Relaxed structures: LaTeCl

In LaTeCl, every Cl atom was replaced by Br or I. Each began in the structure of LaTeCl, and the atoms and the lattice relaxed within its symmetry.

LaTeCl (P4/nmm), relaxed in r2SCAN (VASP):
{"group": "P4/nmm", "origin": 2, "cell": {"a": 4.558, "c": 8.31}, "sites": [["Cl", "2a", 0.25, 0.75, 0], ["La", "2c", 0.25, 0.25, 0.7589], ["Te", "2c", 0.25, 0.25, 0.3614]]}

LaTeCl (P4/nmm), relaxed in WC (Quantum ESPRESSO):
{"group": "P4/nmm", "origin": 2, "cell": {"a": 4.484, "c": 8.22}, "sites": [["Cl", "2a", 0.25, 0.75, 0], ["La", "2c", 0.25, 0.25, 0.7607], ["Te", "2c", 0.25, 0.25, 0.3629]]}

LaTeCl (P4/nmm), relaxed in MS1 (VASP):
{"group": "P4/nmm", "origin": 2, "cell": {"a": 4.564, "c": 8.33}, "sites": [["Cl", "2a", 0.25, 0.75, 0], ["La", "2c", 0.25, 0.25, 0.7588], ["Te", "2c", 0.25, 0.25, 0.3644]]}

LaTeCl (P4/nmm), relaxed in HSE06 (VASP):
{"group": "P4/nmm", "origin": 2, "cell": {"a": 4.534, "c": 8.292}, "sites": [["Cl", "2a", 0.25, 0.75, 0], ["La", "2c", 0.25, 0.25, 0.7589], ["Te", "2c", 0.25, 0.25, 0.3628]]}

LaTeBr (P4/nmm), relaxed in r2SCAN (VASP):
{"group": "P4/nmm", "origin": 2, "cell": {"a": 4.688, "c": 8.462}, "sites": [["Br", "2a", 0.25, 0.75, 0], ["La", "2c", 0.25, 0.25, 0.7469], ["Te", "2c", 0.25, 0.25, 0.3615]]}

LaTeBr (P4/nmm), relaxed in PBEsol (VASP):
{"group": "P4/nmm", "origin": 2, "cell": {"a": 4.602, "c": 8.344}, "sites": [["Br", "2a", 0.25, 0.75, 0], ["La", "2c", 0.25, 0.25, 0.7479], ["Te", "2c", 0.25, 0.25, 0.3609]]}

LaTeBr (P4/nmm), relaxed in WC (Quantum ESPRESSO):
{"group": "P4/nmm", "origin": 2, "cell": {"a": 4.609, "c": 8.361}, "sites": [["Br", "2a", 0.25, 0.75, 0], ["La", "2c", 0.25, 0.25, 0.7481], ["Te", "2c", 0.25, 0.25, 0.3613]]}

LaTeBr (P4/nmm), relaxed in MS1 (VASP):
{"group": "P4/nmm", "origin": 2, "cell": {"a": 4.698, "c": 8.475}, "sites": [["Br", "2a", 0.25, 0.75, 0], ["La", "2c", 0.25, 0.25, 0.7471], ["Te", "2c", 0.25, 0.25, 0.3636]]}

LaTeBr (P4/nmm), relaxed in HSE06 (VASP):
{"group": "P4/nmm", "origin": 2, "cell": {"a": 4.662, "c": 8.436}, "sites": [["Br", "2a", 0.25, 0.75, 0], ["La", "2c", 0.25, 0.25, 0.7471], ["Te", "2c", 0.25, 0.25, 0.3621]]}

LaTeI (P4/nmm), relaxed in r2SCAN (VASP):
{"group": "P4/nmm", "origin": 2, "cell": {"a": 4.941, "c": 8.609}, "sites": [["I", "2a", 0.25, 0.75, 0], ["La", "2c", 0.25, 0.25, 0.7323], ["Te", "2c", 0.25, 0.25, 0.3613]]}

LaTeI (P4/nmm), relaxed in PBEsol (VASP):
{"group": "P4/nmm", "origin": 2, "cell": {"a": 4.836, "c": 8.472}, "sites": [["I", "2a", 0.25, 0.75, 0], ["La", "2c", 0.25, 0.25, 0.733], ["Te", "2c", 0.25, 0.25, 0.3581]]}

LaTeI (P4/nmm), relaxed in WC (Quantum ESPRESSO):
{"group": "P4/nmm", "origin": 2, "cell": {"a": 4.844, "c": 8.488}, "sites": [["I", "2a", 0.25, 0.75, 0], ["La", "2c", 0.25, 0.25, 0.7331], ["Te", "2c", 0.25, 0.25, 0.3584]]}

LaTeI (P4/nmm), relaxed in MS1 (VASP):
{"group": "P4/nmm", "origin": 2, "cell": {"a": 4.938, "c": 8.601}, "sites": [["I", "2a", 0.25, 0.75, 0], ["La", "2c", 0.25, 0.25, 0.7332], ["Te", "2c", 0.25, 0.25, 0.3616]]}

LaTeI (P4/nmm), relaxed in HSE06 (VASP):
{"group": "P4/nmm", "origin": 2, "cell": {"a": 4.906, "c": 8.563}, "sites": [["I", "2a", 0.25, 0.75, 0], ["La", "2c", 0.25, 0.25, 0.7327], ["Te", "2c", 0.25, 0.25, 0.3604]]}

LaTeBr (P4/nmm), held on the lattice of LaTeCl, relaxed in r2SCAN (VASP):
{"group": "P4/nmm", "origin": 2, "cell": {"a": 4.558, "c": 8.309}, "sites": [["Br", "2a", 0.25, 0.75, 0], ["La", "2c", 0.25, 0.25, 0.7469], ["Te", "2c", 0.25, 0.25, 0.3609]]}

LaTeBr (P4/nmm), held on the lattice of LaTeCl, relaxed in PBEsol (VASP):
{"group": "P4/nmm", "origin": 2, "cell": {"a": 4.477, "c": 8.201}, "sites": [["Br", "2a", 0.25, 0.75, 0], ["La", "2c", 0.25, 0.25, 0.7476], ["Te", "2c", 0.25, 0.25, 0.3605]]}

LaTeBr (P4/nmm), held on the lattice of LaTeCl, relaxed in WC (Quantum ESPRESSO):
{"group": "P4/nmm", "origin": 2, "cell": {"a": 4.484, "c": 8.22}, "sites": [["Br", "2a", 0.25, 0.75, 0], ["La", "2c", 0.25, 0.25, 0.7478], ["Te", "2c", 0.25, 0.25, 0.3608]]}

LaTeBr (P4/nmm), held on the lattice of LaTeCl, relaxed in MS1 (VASP):
{"group": "P4/nmm", "origin": 2, "cell": {"a": 4.564, "c": 8.331}, "sites": [["Br", "2a", 0.25, 0.75, 0], ["La", "2c", 0.25, 0.25, 0.7473], ["Te", "2c", 0.25, 0.25, 0.3629]]}

LaTeBr (P4/nmm), held on the lattice of LaTeCl, relaxed in HSE06 (VASP):
{"group": "P4/nmm", "origin": 2, "cell": {"a": 4.534, "c": 8.293}, "sites": [["Br", "2a", 0.25, 0.75, 0], ["La", "2c", 0.25, 0.25, 0.7473], ["Te", "2c", 0.25, 0.25, 0.3615]]}
